Monoclinic MnNiB2P2 from first principles

This crystal was modelled from MnIrB2P2 (Pm; itself made from RuB2 by substitution) by replacing Ir by Ni.

Method
We optimised the atoms and lattice with plane-wave PBEsol, keeping the symmetry. For comparison we relaxed it with the machine-learned potential PET-OMat-S.

Computing times, on virtual CPUs of a shared Intel Xeon (Granite Rapids) server
Method | k-points | One run
PBEsol | 11×9×7 | 2.6 min on 4 CPUs
PET-OMat-S | n/a | under 1 s on 1 CPU
One run is the wall time to compute the 6-atom cell from scratch, at fixed geometry with those k-points, plus any analysis of its bands, orbitals and charges, which differs between methods.

The cell's proportions changed by 23% as it relaxed. The formation energy's elemental references include antiferromagnetic fcc Mn and orthorhombic P. Bulk MnNiB2P2 was computed with parallel spins. At its relaxed geometry under PBEsol, the lower of two antiparallel starts ends within 15 meV per magnetic atom, so the true order is left open.

Structure
data_MnNiB2P2
_symmetry_space_group_name_H-M 'Pm'
_symmetry_Int_Tables_number 6
_cell_length_a 4.489
_cell_length_b 3.007
_cell_length_c 4.971
_cell_angle_alpha 90
_cell_angle_beta 108.98
_cell_angle_gamma 90
loop_
_atom_site_label
_atom_site_fract_x
_atom_site_fract_y
_atom_site_fract_z
B1 0.659 0.5 0.334
B2 0.358 0 0.756
P1 0.3266 0 0.1406
P2 0.673 0.5 0.7297
Mn1 0.8041 0 0.0851
Ni1 0.1793 0.5 0.4546

Stability
At 0 K, PET-OMat-S finds it unstable, with imaginary vibration in a supercell of 48 atoms (down to 98i cm⁻¹).

Properties
Formation energy (eV/atom): PBEsol gives −0.105, PET-OMat-S gives −0.044
Spin moment per atom (μB): PBEsol gives 0.31
Volume per atom (Å³): PBEsol gives 10.58, PET-OMat-S gives 10.69
Bulk modulus (GPa): PET-OMat-S gives 153

It has no band gap in PBEsol.